Relaxed structures: NiFe

The amount of Pt in NiFe was varied, by putting it in place of one Ni atom (site 3 of 4) in cells of 32 and 8 atoms. In each cell the atoms and the lattice relaxed.

NiFe (R3m), spin-polarized, relaxed in r2SCAN:
{"group": "R3m", "cell": {"a": 2.515, "c": 49.238}, "sites": [["Fe", "3a", 0, 0, 0.1243], ["Fe", "3a", 0, 0, 0.3746], ["Fe", "3a", 0, 0, 0.5014], ["Fe", "3a", 0, 0, 0.6247], ["Ni", "3a", 0, 0, 0.2503], ["Ni", "3a", 0, 0, 0.7495], ["Ni", "3a", 0, 0, 0.8756], ["Ni", "3a", 0, 0, 0.9997]]}

NiFe (R3m), spin-polarized, relaxed in r2SCAN+rVV10:
{"group": "R3m", "cell": {"a": 2.505, "c": 49.071}, "sites": [["Fe", "3a", 0, 0, 0.1243], ["Fe", "3a", 0, 0, 0.3746], ["Fe", "3a", 0, 0, 0.5014], ["Fe", "3a", 0, 0, 0.6247], ["Ni", "3a", 0, 0, 0.2503], ["Ni", "3a", 0, 0, 0.7495], ["Ni", "3a", 0, 0, 0.8756], ["Ni", "3a", 0, 0, 0.9997]]}

Pt substituting for Ni (site 3 of 4) in NiFe (R3m), 6.25% Pt, spin-polarized, relaxed in r2SCAN:
{"group": "R3m", "cell": {"a": 5.056, "c": 49.516}, "sites": [["Fe", "3a", 0, 0, 0.3745], ["Fe", "3a", 0, 0, 0.499], ["Fe", "3a", 0, 0, 0.6255], ["Fe", "3a", 0, 0, 0.8767], ["Fe", "9b", 0, 0.5, 0.6254], ["Fe", "9b", 0.0005, 0.5003, 0.3748], ["Fe", "9b", 0.0048, 0.5024, 0.4999], ["Fe", "9b", 0.1671, 0.3342, 0.2096], ["Ni", "3a", 0, 0, 0.0001], ["Ni", "3a", 0, 0, 0.2507], ["Ni", "3a", 0, 0, 0.7491], ["Ni", "9b", 0.0001, 0.5001, 0.1244], ["Ni", "9b", 0.0006, 0.5003, 0.2509], ["Ni", "9b", 0.1668, 0.3336, 0.3333], ["Ni", "9b", 0.1692, 0.3385, 0.0818], ["Pt", "3a", 0, 0, 0.1243]]}

Pt substituting for Ni (site 3 of 4) in NiFe (R3m), 6.25% Pt, spin-polarized, relaxed in PBEsol:
{"group": "R3m", "cell": {"a": 4.971, "c": 49.187}, "sites": [["Fe", "3a", 0, 0, 0.3744], ["Fe", "3a", 0, 0, 0.4992], ["Fe", "3a", 0, 0, 0.6254], ["Fe", "3a", 0, 0, 0.8765], ["Fe", "9b", 0.0006, 0.5003, 0.3747], ["Fe", "9b", 0.0048, 0.5024, 0.5], ["Fe", "9b", 0.1667, 0.3334, 0.9587], ["Fe", "9b", 0.167, 0.334, 0.2096], ["Ni", "3a", 0, 0, 0.2507], ["Ni", "3a", 0, 0, 0.749], ["Ni", "3a", 0, 0, 0], ["Ni", "9b", 0.0001, 0.5, 0.1246], ["Ni", "9b", 0.0002, 0.5001, 0.2508], ["Ni", "9b", 0.1667, 0.3335, 0.3333], ["Ni", "9b", 0.1688, 0.3376, 0.0817], ["Pt", "3a", 0, 0, 0.1245]]}

Pt substituting for Ni (site 3 of 4) in NiFe (R3m), 6.25% Pt, spin-polarized, relaxed in r2SCAN+rVV10:
{"group": "R3m", "cell": {"a": 5.038, "c": 49.341}, "sites": [["Fe", "3a", 0, 0, 0.3744], ["Fe", "3a", 0, 0, 0.499], ["Fe", "3a", 0, 0, 0.6255], ["Fe", "3a", 0, 0, 0.8767], ["Fe", "9b", 0, 0.5, 0.6254], ["Fe", "9b", 0.0006, 0.5003, 0.3748], ["Fe", "9b", 0.0048, 0.5024, 0.4999], ["Fe", "9b", 0.1671, 0.3341, 0.2096], ["Ni", "3a", 0, 0, 0.0001], ["Ni", "3a", 0, 0, 0.2507], ["Ni", "3a", 0, 0, 0.7491], ["Ni", "9b", 0.0001, 0.5001, 0.1244], ["Ni", "9b", 0.0006, 0.5003, 0.2509], ["Ni", "9b", 0.1668, 0.3336, 0.3333], ["Ni", "9b", 0.1693, 0.3386, 0.0818], ["Pt", "3a", 0, 0, 0.1243]]}

Pt substituting for Ni (site 3 of 4) in NiFe (R3m), 25% Pt, spin-polarized, relaxed in r2SCAN:
8
Lattice="-2.5972 0 0 1.2986 -2.2493 0 1.2986 0.7498 16.5542" pbc="T T T"
Fe -1.299 -0.75 1.977
Ni 0 -1.5 3.938
Pt 0 0 6.175
Fe 1.299 -0.75 8.378
Fe 0 -1.5 10.499
Ni 0 0 12.503
Fe 1.299 -0.75 14.509
Ni 0 -1.5 16.515

Pt substituting for Ni (site 3 of 4) in NiFe (R3m), 25% Pt, spin-polarized, relaxed in PBEsol:
8
Lattice="-2.5579 0 0 1.2789 -2.2152 0 1.2789 0.7384 16.4524" pbc="T T T"
Fe -1.279 -0.738 1.962
Ni 0 -1.477 3.917
Pt 0 0 6.143
Fe 1.279 -0.738 8.337
Fe 0 -1.477 10.432
Ni 0 0 12.416
Fe 1.279 -0.738 14.417
Ni 0 -1.477 16.413

Pt substituting for Ni (site 3 of 4) in NiFe (R3m), 25% Pt, spin-polarized, relaxed in r2SCAN+rVV10:
8
Lattice="-2.5881 0 0 1.2941 -2.2414 0 1.2941 0.7471 16.4941" pbc="T T T"
Fe -1.294 -0.747 1.97
Ni 0 -1.494 3.926
Pt 0 0 6.151
Fe 1.294 -0.747 8.347
Fe 0 -1.494 10.46
Ni 0 0 12.457
Fe 1.294 -0.747 14.456
Ni 0 -1.494 16.456
